Relaxed structures: WRu3CoSi5

Films of WRu3CoSi5 with (110) faces were cut to different thicknesses. Each has the bulk's composition, and bare surfaces. The in-plane lattice was held at the bulk's, and all atoms relaxed.

The (110) surface of WRu3CoSi5 (P4mm), 4.1 Å film, relaxed in r2SCAN:
20
Lattice="14.5151 0 0 0 4.1172 0 0 0 15.0568" pbc="T T F"
Si 3.985 0 6.414
Si 7.697 0 6.443
Si 10.387 0 6.445
Si 1.273 0 6.523
Si 12.955 0 6.502
Ru 2.838 2.059 6.521
Ru 8.88 2.059 6.525
Ru 14.379 2.059 6.536
Co 11.619 2.059 6.646
W 5.821 2.059 6.787
W 5.821 0 8.269
Co 11.619 0 8.411
Ru 2.838 0 8.535
Ru 8.88 0 8.531
Ru 14.379 0 8.521
Si 1.273 2.059 8.534
Si 3.985 2.059 8.642
Si 7.697 2.059 8.614
Si 10.387 2.059 8.612
Si 12.955 2.059 8.555

The (110) surface of WRu3CoSi5 (P4mm), 4.1 Å film, relaxed in PBEsol:
20
Lattice="14.5051 0 0 0 4.1151 0 0 0 15.0568" pbc="T T F"
Si 3.992 0 6.414
Si 7.674 0 6.44
Si 1.275 0 6.509
Si 10.372 0 6.454
Si 12.956 0 6.497
Ru 2.832 2.058 6.525
Ru 8.868 2.058 6.529
Ru 14.377 2.058 6.539
Co 11.617 2.058 6.642
W 5.814 2.058 6.785
W 5.814 0 8.272
Co 11.617 0 8.415
Ru 2.832 0 8.532
Ru 8.868 0 8.528
Ru 14.377 0 8.518
Si 1.275 2.058 8.548
Si 3.992 2.058 8.643
Si 7.674 2.058 8.617
Si 10.372 2.058 8.602
Si 12.956 2.058 8.56

The (110) surface of WRu3CoSi5 (P4mm), 4.1 Å film, relaxed in r2SCAN+rVV10:
20
Lattice="14.4892 0 0 0 4.1093 0 0 0 15.0568" pbc="T T F"
Si 3.98 0 6.409
Si 7.681 0 6.437
Si 10.368 0 6.437
Si 1.271 0 6.517
Si 12.931 0 6.497
Ru 2.833 2.055 6.523
Ru 8.864 2.055 6.527
Ru 14.354 2.055 6.537
Co 11.596 2.055 6.65
W 5.811 2.055 6.786
W 5.811 0 8.271
Co 11.596 0 8.407
Ru 2.833 0 8.534
Ru 8.864 0 8.529
Ru 14.354 0 8.519
Si 1.271 2.055 8.539
Si 3.98 2.055 8.648
Si 7.681 2.055 8.62
Si 10.368 2.055 8.619
Si 12.931 2.055 8.559

The (110) surface of WRu3CoSi5 (P4mm), 6.2 Å film, relaxed in r2SCAN:
30
Lattice="14.5151 0 0 0 4.1172 0 0 0 17.1136" pbc="T T F"
Si 1.336 0 6.441
Si 4.134 0 6.395
Si 7.515 0 6.442
Si 10.373 0 6.457
Si 12.934 0 6.505
Ru 2.787 2.059 6.579
W 5.823 2.059 6.563
Ru 8.913 2.059 6.579
Ru 14.373 2.059 6.588
Co 11.635 2.059 6.755
Ru 2.84 0 8.557
W 5.824 0 8.557
Ru 8.84 0 8.557
Co 11.633 0 8.557
Ru 14.433 0 8.557
Si 1.349 2.059 8.557
Si 4.197 2.059 8.557
Si 7.452 2.059 8.557
Si 10.271 2.059 8.557
Si 13.016 2.059 8.557
Co 11.635 2.059 10.359
Ru 2.787 2.059 10.534
Ru 8.913 2.059 10.535
Ru 14.373 2.059 10.525
Si 12.934 0 10.609
W 5.823 2.059 10.551
Si 1.336 0 10.672
Si 4.134 0 10.719
Si 7.515 0 10.671
Si 10.373 0 10.657

The (110) surface of WRu3CoSi5 (P4mm), 6.2 Å film, relaxed in PBEsol:
30
Lattice="14.5051 0 0 0 4.1151 0 0 0 17.1136" pbc="T T F"
Si 1.335 0 6.44
Si 4.145 0 6.4
Si 7.495 0 6.436
Si 10.35 0 6.467
Si 12.936 0 6.504
Ru 2.788 2.058 6.584
W 5.819 2.058 6.563
Ru 8.897 2.058 6.585
Ru 14.37 2.058 6.594
Co 11.628 2.058 6.747
Ru 2.849 0 8.557
W 5.819 0 8.557
Ru 8.821 0 8.557
Co 11.623 0 8.557
Ru 14.432 0 8.557
Si 1.354 2.058 8.557
Si 4.208 2.058 8.557
Si 7.433 2.058 8.557
Si 10.265 2.058 8.557
Si 13.003 2.058 8.557
Co 11.628 2.058 10.366
Ru 2.788 2.058 10.53
Ru 8.897 2.058 10.529
Ru 14.37 2.058 10.519
Si 10.35 0 10.647
Si 12.936 0 10.61
W 5.819 2.058 10.55
Si 1.335 0 10.674
Si 4.145 0 10.714
Si 7.495 0 10.677

The (110) surface of WRu3CoSi5 (P4mm), 6.2 Å film, relaxed in r2SCAN+rVV10:
30
Lattice="14.4892 0 0 0 4.1093 0 0 0 17.1136" pbc="T T F"
Si 1.334 0 6.439
Si 4.126 0 6.392
Si 7.501 0 6.44
Si 10.354 0 6.456
Si 12.912 0 6.504
Ru 2.782 2.055 6.58
W 5.813 2.055 6.564
Ru 8.897 2.055 6.58
Ru 14.349 2.055 6.589
Co 11.614 2.055 6.755
Ru 2.834 0 8.557
W 5.813 0 8.557
Ru 8.825 0 8.557
Co 11.612 0 8.557
Ru 14.407 0 8.557
Si 1.347 2.055 8.557
Si 4.189 2.055 8.557
Si 7.438 2.055 8.557
Si 10.253 2.055 8.557
Si 12.991 2.055 8.557
Co 11.614 2.055 10.358
Ru 2.782 2.055 10.533
W 5.813 2.055 10.55
Ru 8.897 2.055 10.534
Ru 14.349 2.055 10.524
Si 12.912 0 10.61
Si 1.334 0 10.675
Si 4.126 0 10.722
Si 7.501 0 10.674
Si 10.354 0 10.657

The (110) surface of WRu3CoSi5 (P4mm), 8.2 Å film, relaxed in r2SCAN:
40
Lattice="14.5151 0 0 0 4.1172 0 0 0 19.1704" pbc="T T F"
Si 1.366 0 6.339
Si 4.046 0 6.326
Si 7.56 0 6.405
Si 10.404 0 6.473
Si 12.959 0 6.524
Ru 2.786 2.059 6.587
Ru 8.934 2.059 6.604
Ru 14.382 2.059 6.591
W 5.807 2.059 6.716
Co 11.641 2.059 6.762
W 5.817 0 8.391
Si 1.324 2.059 8.496
Ru 2.765 0 8.589
Ru 8.887 0 8.589
Ru 14.393 0 8.6
Si 4.126 2.059 8.613
Si 7.494 2.059 8.609
Si 10.327 2.059 8.565
Si 13.005 2.059 8.561
Co 11.643 0 8.658
Co 11.643 2.059 10.512
Si 4.126 0 10.557
Si 7.494 0 10.561
Si 10.327 0 10.605
Si 13.005 0 10.609
Ru 2.765 2.059 10.581
Ru 8.887 2.059 10.582
Ru 14.393 2.059 10.57
Si 1.324 0 10.674
W 5.817 2.059 10.78
Co 11.641 0 12.409
W 5.807 0 12.454
Ru 2.786 0 12.583
Ru 8.934 0 12.566
Ru 14.382 0 12.58
Si 12.959 2.059 12.646
Si 10.404 2.059 12.697
Si 1.366 2.059 12.832
Si 4.046 2.059 12.845
Si 7.56 2.059 12.765

The (110) surface of WRu3CoSi5 (P4mm), 8.2 Å film, relaxed in PBEsol:
40
Lattice="14.5051 0 0 0 4.1151 0 0 0 19.1704" pbc="T T F"
Si 4.065 0 6.345
Si 1.347 0 6.352
Si 7.548 0 6.398
Si 10.379 0 6.477
Si 12.956 0 6.519
Ru 2.784 2.058 6.588
Ru 8.916 2.058 6.607
Ru 14.376 2.058 6.597
W 5.81 2.058 6.714
Co 11.634 2.058 6.748
W 5.814 0 8.394
Si 1.327 2.058 8.503
Ru 2.774 0 8.59
Ru 8.874 0 8.591
Ru 14.39 0 8.602
Si 4.136 2.058 8.608
Si 7.483 2.058 8.608
Si 10.319 2.058 8.562
Si 12.991 2.058 8.561
Co 11.635 0 8.658
Co 11.635 2.058 10.512
Si 4.136 0 10.562
Si 7.483 0 10.562
Si 10.319 0 10.608
Si 12.991 0 10.609
Ru 2.774 2.058 10.58
Ru 8.874 2.058 10.58
Ru 14.39 2.058 10.569
Si 1.327 0 10.667
W 5.814 2.058 10.776
Co 11.634 0 12.422
W 5.81 0 12.456
Ru 2.784 0 12.582
Ru 8.916 0 12.563
Ru 14.376 0 12.573
Si 10.379 2.058 12.693
Si 12.956 2.058 12.651
Si 1.347 2.058 12.818
Si 4.065 2.058 12.826
Si 7.548 2.058 12.772

The (110) surface of WRu3CoSi5 (P4mm), 8.2 Å film, relaxed in r2SCAN+rVV10:
40
Lattice="14.4892 0 0 0 4.1093 0 0 0 19.1704" pbc="T T F"
Si 1.362 0 6.338
Si 4.044 0 6.323
Si 7.542 0 6.401
Si 10.382 0 6.473
Si 12.937 0 6.522
Ru 2.783 2.055 6.589
Ru 8.915 2.055 6.607
Ru 14.357 2.055 6.594
W 5.798 2.055 6.718
Co 11.62 2.055 6.763
W 5.806 0 8.396
Si 1.322 2.055 8.5
Ru 2.762 0 8.59
Ru 8.87 0 8.589
Ru 14.368 0 8.601
Si 4.12 2.055 8.615
Si 7.48 2.055 8.612
Si 10.309 2.055 8.567
Si 12.981 2.055 8.563
Co 11.623 0 8.657
Co 11.623 2.055 10.513
Si 4.12 0 10.555
Si 7.48 0 10.559
Si 10.309 0 10.603
Si 12.981 0 10.607
Ru 2.762 2.055 10.581
Ru 8.87 2.055 10.581
Ru 14.368 2.055 10.57
Si 1.322 0 10.671
W 5.806 2.055 10.774
Co 11.62 0 12.407
W 5.798 0 12.452
Ru 2.783 0 12.581
Ru 8.915 0 12.564
Ru 14.357 0 12.577
Si 12.937 2.055 12.648
Si 10.382 2.055 12.698
Si 1.362 2.055 12.832
Si 4.044 2.055 12.848
Si 7.542 2.055 12.77
